Relaxed structures: ZnSiO3

Biaxial strain was applied to ZnSiO3 in the (001) plane. Positive strain is tensile. Indices refer to the conventional cell of the ordered crystal (Cm). The atoms and the rest of the lattice relaxed, so that the only stress is the imposed one.

ZnSiO3 (Cm), -2% biaxial strain in the (001) plane, relaxed in PBEsol (VASP):
{"group": "Cm", "cell": {"a": 11.695, "b": 2.756, "c": 6.347, "beta": 108.59}, "sites": [["O", "2a", 0.0074, 0.5, 0.7035], ["O", "2a", 0.1375, 0, 0.1398], ["O", "2a", 0.1826, 0, 0.5221], ["O", "2a", 0.3203, 0.5, 0.3666], ["O", "2a", 0.3205, 0.5, 0.9424], ["O", "2a", 0.4879, 0, 0.2599], ["Si", "2a", 0.168, 0.5, 0.3216], ["Si", "2a", 0.4008, 0.5, 0.2047], ["Zn", "2a", 0.118, 0, 0.8126], ["Zn", "2a", 0.357, 0, 0.7268]]}

ZnSiO3 (Cm), -1% biaxial strain in the (001) plane, relaxed in PBEsol (VASP):
{"group": "Cm", "cell": {"a": 11.815, "b": 2.784, "c": 6.276, "beta": 107.99}, "sites": [["O", "2a", 0.0056, 0.5, 0.7037], ["O", "2a", 0.1395, 0, 0.1395], ["O", "2a", 0.1824, 0, 0.5239], ["O", "2a", 0.3202, 0.5, 0.3681], ["O", "2a", 0.3234, 0.5, 0.9431], ["O", "2a", 0.4877, 0, 0.2596], ["Si", "2a", 0.1692, 0.5, 0.3216], ["Si", "2a", 0.4023, 0.5, 0.2062], ["Zn", "2a", 0.1136, 0, 0.8067], ["Zn", "2a", 0.3561, 0, 0.7276]]}

ZnSiO3 (Cm), +1% biaxial strain in the (001) plane, relaxed in PBEsol (VASP):
{"group": "Cm", "cell": {"a": 12.054, "b": 2.84, "c": 6.166, "beta": 107.1}, "sites": [["O", "2a", 0.0032, 0.5, 0.7061], ["O", "2a", 0.1425, 0, 0.1393], ["O", "2a", 0.1827, 0, 0.5271], ["O", "2a", 0.32, 0.5, 0.3701], ["O", "2a", 0.3277, 0.5, 0.9431], ["O", "2a", 0.486, 0, 0.2582], ["Si", "2a", 0.1723, 0.5, 0.3219], ["Si", "2a", 0.4044, 0.5, 0.2079], ["Zn", "2a", 0.1062, 0, 0.7978], ["Zn", "2a", 0.3551, 0, 0.7285]]}

ZnSiO3 (Cm), +2% biaxial strain in the (001) plane, relaxed in PBEsol (VASP):
{"group": "Cm", "cell": {"a": 12.175, "b": 2.868, "c": 6.119, "beta": 106.69}, "sites": [["O", "2a", 0.0024, 0.5, 0.7079], ["O", "2a", 0.1441, 0, 0.1394], ["O", "2a", 0.1831, 0, 0.5288], ["O", "2a", 0.3201, 0.5, 0.3712], ["O", "2a", 0.3292, 0.5, 0.9424], ["O", "2a", 0.4844, 0, 0.257], ["Si", "2a", 0.1742, 0.5, 0.3224], ["Si", "2a", 0.4049, 0.5, 0.2079], ["Zn", "2a", 0.1029, 0, 0.7942], ["Zn", "2a", 0.3548, 0, 0.7287]]}

ZnSiO3 (Cm), +2% biaxial strain in the (001) plane, other dimensions held, relaxed in PBEsol (VASP):
{"group": "Cm", "cell": {"a": 12.173, "b": 2.868, "c": 6.228, "beta": 107.83}, "sites": [["O", "2a", 0.0032, 0.5, 0.7094], ["O", "2a", 0.1412, 0, 0.14], ["O", "2a", 0.1846, 0, 0.527], ["O", "2a", 0.3197, 0.5, 0.3658], ["O", "2a", 0.3287, 0.5, 0.9421], ["O", "2a", 0.4839, 0, 0.259], ["Si", "2a", 0.1739, 0.5, 0.3212], ["Si", "2a", 0.404, 0.5, 0.2075], ["Zn", "2a", 0.1049, 0, 0.7954], ["Zn", "2a", 0.356, 0, 0.7326]]}
